Computed properties of Fe2SbO5 (I41/amd)

Fe2SbO5 was modelled from Fe2PO5 (I41/amd) by replacing P by Sb.

PBEsol: plane-wave DFT (VASP), gave the structure
CHGNet 0.3.0: machine-learned potential, relaxed for itself

Computing times, on virtual CPUs of a shared server
Method | k-points | One run
PBEsol (VASP) | 6×6×6 | 5.7 min on 12 CPUs
SCAN (VASP) | 6×6×6 | 10 min on 16 CPUs
CHGNet 0.3.0 | n/a | under 1 s on 1 CPU
One run is the wall time to compute the 16-atom cell from scratch, at fixed geometry with those k-points, plus any analysis of its bands, orbitals and charges, which differs between methods.

A machine-learned potential finds that this structure, once disturbed, distorts and gains at least 24 meV per atom. PBEsol often misses the gap of magnetic compounds like this one. Bulk Fe2SbO5 was computed with one antiparallel order, which can lower its symmetry. At its relaxed geometry under PBEsol, the parallel order ends about 105 meV per magnetic atom higher, and no other order was tried.

{"space_group": "I41/amd (No. 141, origin choice 1)", "abc_angstrom": [5.728, 5.728, 13.043], "angles": [90, 90, 90], "sites": [["O", "4b", 0, 0, 0.5], ["O", "16h", 0.2757, 0, 0.0801], ["Sb", "4a", 0, 0, 0], ["Fe", "8d", 0.25, 0, 0.375]]}

Property | PBEsol | CHGNet 0.3.0
Formation energy (eV/atom) | −1.081 | n/a
Volume per atom (Å³) | 13.38 | 14.12

It has no band gap in PBEsol, and the states at the Fermi level are mainly Fe d.

At 0 K, CHGNet 0.3.0 finds it unstable, with imaginary vibration at the zone centre (down to 410i cm⁻¹).